Trigonal Y2ScInN4 from first principles

The starting structure is that of Y3ScN4 (R-3m), with 1/3 of the Y replaced by In in one ordered arrangement.

Method
PBEsol: plane-wave DFT (Quantum ESPRESSO), gave the structure
PET-MAD-S 1.6: machine-learned potential, relaxed for itself

Computing times, on virtual CPUs of a shared server
Method | k-points | One run
PBEsol (Quantum ESPRESSO) | 8×8×8 | 2.1 min on 8 CPUs
PET-MAD-S 1.6 | n/a | under 1 s on 1 CPU
One run is the wall time to compute the 8-atom cell from scratch, at fixed geometry with those k-points, plus any analysis of its bands, orbitals and charges, which differs between methods.

Structure
{"space_group": "R3m (No. 160, hexagonal axes)", "abc_angstrom": [3.35, 3.35, 32.211], "angles": [90, 90, 120], "sites": [["N", "3a", 0, 0, 0.6276], ["N", "3a", 0, 0, 0.8781], ["N", "3a", 0, 0, 0.3707], ["N", "3a", 0, 0, 0.1252], ["Sc", "3a", 0, 0, 0.9973], ["Y", "3a", 0, 0, 0.7471], ["Y", "3a", 0, 0, 0.5022], ["In", "3a", 0, 0, 0.252]]}

Y has 6 N at 2.37 to 2.41 Å; Sc has 6 N at 2.26 to 2.33 Å; In has 6 N at 2.33 to 2.37 Å.

Properties
Band gap (eV): PBEsol gives 0.78
Formation energy (eV/atom): PBEsol gives −1.397, PET-MAD-S 1.6 gives −1.519
Volume per atom (Å³): PBEsol gives 13.04, PET-MAD-S 1.6 gives 13.30
Bulk modulus (GPa): PET-MAD-S 1.6 gives 166
Harmonic-mean electron mass (m_e): PBEsol gives 0.368
Shear modulus (GPa): PET-MAD-S 1.6 gives 104
Highest TO phonon at Γ (cm⁻¹): PET-MAD-S 1.6 gives 613

In PBEsol the gap is indirect; the valence edge is mainly N p; the conduction edge is mainly Y d and Sc d.

Stability
At 0 K, PBEsol in the program VASP finds no imaginary vibration at the zone centre.